Fe6Cr2MoMn3 (Immm)

Fe6Cr2MoMn3 was modelled from V2CrMn (Fm-3m) by replacing V by Fe, then replacing 33.3% of the Cr by Mo in an ordered pattern.

We optimised the atoms and lattice with plane-wave PBEsol in our DFT code, keeping the symmetry. For comparison we relaxed it with the machine-learned potential PET-OMat-S.

Computing times, on virtual CPUs of a shared AMD EPYC server
Method | k-points | One run
PBEsol (our DFT code) | 8×8×8 | 90 s on 2 CPUs
r2SCAN (our DFT code) | 8×8×8 | 2 min on 2 CPUs
PET-OMat-S | n/a | under 1 s on 1 CPU
PBEsol+DMFT (w2dynamics) | 10×10×10 | not given
One run is the wall time to compute the 12-atom cell from scratch, at fixed geometry with those k-points, plus any analysis of its bands, orbitals and charges, which differs between methods. DMFT's k-points and times are for primitive cells, which can have fewer atoms, and one run covers its bands and all the iterations of its loop.

The formation energy's elemental references include antiferromagnetic fcc Mn. The density of states is a broadened average over interpolated bands, and can be 20% or more from the value at the Fermi level itself. Bulk Fe6Cr2MoMn3 was computed with parallel spins. At its relaxed geometry under PBEsol, one antiparallel start ends about 25 meV per magnetic atom higher, and no other order was tried.

{"space_group": "Immm (No. 71)", "abc_angstrom": [3.98, 5.653, 11.944], "angles": [90, 90, 90], "sites": [["Fe", "8l", 0, 0.2551, 0.1699], ["Fe", "4h", 0, 0.2389, 0.5], ["Mo", "2a", 0, 0, 0], ["Cr", "4i", 0, 0, 0.3321], ["Mn", "4j", 0.5, 0, 0.1658], ["Mn", "2d", 0, 0.5, 0]]}

Formation energy (eV/atom): PBEsol gives 0.085, PET-OMat-S gives 0.087
Spin moment per atom (μB): PBEsol gives 1.21
Volume per atom (Å³): PBEsol gives 11.20, PET-OMat-S gives 11.69
Bulk modulus (GPa): PBEsol gives 247, PET-OMat-S gives 160
Density of states within 0.4 eV of E_F (states/eV per atom): PBEsol gives 1.08

It has no band gap in PBEsol, and the states at the Fermi level are mainly Fe d, Cr d and Mn d. SCAN+rVV10 in the program VASP has no result, as it failed a test of convergence. The hybrid HSE06 in our DFT code has no result, as its electronic state failed the program's own checks. Dynamical mean-field theory (PBEsol+DMFT in w2dynamics; U = 4.5 eV and J = 0.7 eV on Cr d; U = 6.6 eV and J = 0.82 eV on Fe d; U = 6 eV and J = 0.76 eV on Mn d; U = 3.2 eV and J = 0.53 eV on Mo d) describes the paramagnet at 600 K. Such results depend on U and J. The paramagnet is a bad metal, in which d electrons of Mn scatter too strongly to form quasiparticles, so it has no mass enhancement. It has unscreened d moments of up to 2.8 μB.

At 0 K, PBEsol finds no imaginary vibration at the zone centre. In PBEsol it is unstable against its elements.